Au4Ag5Sb3 (P3m1)

Au4Ag5Sb3 was derived from Ni4Cu5Sn3 (P3m1; itself made from Cu3Sn by substitution) by replacing Ni by Au, then replacing Cu by Ag, then replacing Sn by Sb.

Method
We optimised the atoms and lattice with plane-wave PBEsol in VASP, keeping the symmetry. For comparison we relaxed it with the machine-learned potential PET-OMat-S.

Computing times, on virtual CPUs of a shared server
Method | k-points | One run
PBEsol (VASP) | 8×8×3 | 3.4 min on 1 CPU
r2SCAN (VASP) | 8×8×3 | 2.6 min on 4 CPUs
PET-OMat-S | n/a | under 1 s on 1 CPU
One run is the wall time to compute the 12-atom cell from scratch, at fixed geometry with those k-points, plus any analysis of its bands, orbitals and charges, which differs between methods.

An atom moved by 1.1 Å as the cell relaxed, so its bonds may not be those that it was built with. A machine-learned potential finds that this structure, once disturbed, distorts and gains at least 39 meV per atom. The density of states is a broadened average over interpolated bands, and can be 20% or more from the value at the Fermi level itself.

Structure
Trigonal, P3m1 (No. 156), with a = 4.713 Å, c = 11.849 Å
Au 1c (2/3, 1/3, 0.8381), 1c (2/3, 1/3, 0.3185), 1b (1/3, 2/3, 0.6747), 1a (0, 0, 0.2491)
Ag 1b (1/3, 2/3, 0.9125), 1a (0, 0, 0.7560), 1a (0, 0, 0.5022), 1c (2/3, 1/3, 0.0809), 1b (1/3, 2/3, 0.1596)
Sb 1a (0, 0, 0.0055), 1c (2/3, 1/3, 0.6034), 1b (1/3, 2/3, 0.3995)

Properties
Method | Formation energy (eV/atom) | Volume per atom (Å³) | Density of states within 0.4 eV of E_F (states/eV per atom)
PBEsol | 0.047 | 19.00 | 0.28
PET-OMat-S | 0.042 | 20.23 | n/a

It has no band gap in PBEsol.

Stability
At 0 K, PET-OMat-S finds almost no stiffness against one strain. In PBEsol it is unstable against its elements.